Relaxed structures: SnSiGe2

In strained SnSiGe2, one Sn atom in 9 was replaced by V, Nb or Sb. All runs used one cell of 36 atoms, in which the atoms and the lattice normal to the strained plane relaxed.

SnSiGe2 (P3m1), under +2% of biaxial strain in the (0001) plane, relaxed in LDA:
{"group": "P3m1", "cell": {"a": 4.146, "c": 6.699}, "sites": [["Ge", "1b", "1/3", "2/3", 0.0577], ["Ge", "1b", "1/3", "2/3", 0.4235], ["Si", "1a", 0, 0, 0.9525], ["Sn", "1a", 0, 0, 0.5662]]}

V substituting for Sn in SnSiGe2 (P3m1), under +2% of biaxial strain in the (0001) plane, 1 in 9, spin-polarized, relaxed in LDA:
{"group": "R3m", "cell": {"a": 12.437, "c": 20.072}, "sites": [["Ge", "9b", 0.2025, 0.1012, 0.8085], ["Ge", "9b", 0.2215, 0.1107, 0.0193], ["Ge", "9b", 0.2217, 0.1109, 0.6861], ["Ge", "9b", 0.2218, 0.4436, 0.8083], ["Ge", "9b", 0.2219, 0.4439, 0.1406], ["Ge", "9b", 0.222, 0.444, 0.0187], ["Si", "3a", 0, 0, 0.3177], ["Si", "3a", 0, 0, 0.6499], ["Si", "3a", 0, 0, 0.9803], ["Si", "18c", 0.0001, 0.334, 0.3176], ["Sn", "3a", 0, 0, 0.1891], ["Sn", "3a", 0, 0, 0.5213], ["Sn", "18c", 0.0045, 0.3359, 0.5219], ["V", "3a", 0, 0, 0.8595]]}

Nb substituting for Sn in SnSiGe2 (P3m1), under +2% of biaxial strain in the (0001) plane, 1 in 9, relaxed in LDA:
{"group": "R3m", "cell": {"a": 12.437, "c": 20.122}, "sites": [["Ge", "9b", 0.2098, 0.1049, 0.807], ["Ge", "9b", 0.2217, 0.4434, 0.8084], ["Ge", "9b", 0.2218, 0.4436, 0.6863], ["Ge", "9b", 0.222, 0.111, 0.4739], ["Ge", "9b", 0.2221, 0.4443, 0.3517], ["Ge", "9b", 0.2222, 0.4443, 0.0187], ["Nb", "3a", 0, 0, 0.8596], ["Si", "3a", 0, 0, 0.3174], ["Si", "3a", 0, 0, 0.6504], ["Si", "3a", 0, 0, 0.984], ["Si", "18c", 0.0005, 0.3336, 0.6511], ["Sn", "3a", 0, 0, 0.1888], ["Sn", "3a", 0, 0, 0.5218], ["Sn", "18c", 0.0025, 0.3347, 0.5223]]}

Sb substituting for Sn in SnSiGe2 (P3m1), under +2% of biaxial strain in the (0001) plane, 1 in 9, relaxed in LDA:
{"group": "R3m", "cell": {"a": 12.437, "c": 20.097}, "sites": [["Ge", "9b", 0.2198, 0.4395, 0.4745], ["Ge", "9b", 0.2207, 0.1104, 0.1398], ["Ge", "9b", 0.2212, 0.1106, 0.4746], ["Ge", "9b", 0.2217, 0.4433, 0.6843], ["Ge", "9b", 0.2217, 0.1108, 0.3527], ["Ge", "9b", 0.2219, 0.1109, 0.6854], ["Sb", "3a", 0, 0, 0.8544], ["Si", "3a", 0, 0, 0.3178], ["Si", "3a", 0, 0, 0.6516], ["Si", "3a", 0, 0, 0.9848], ["Si", "18c", 0, 0.3325, 0.318], ["Sn", "3a", 0, 0, 0.189], ["Sn", "3a", 0, 0, 0.5231], ["Sn", "18c", 0.0003, 0.3308, 0.1895]]}
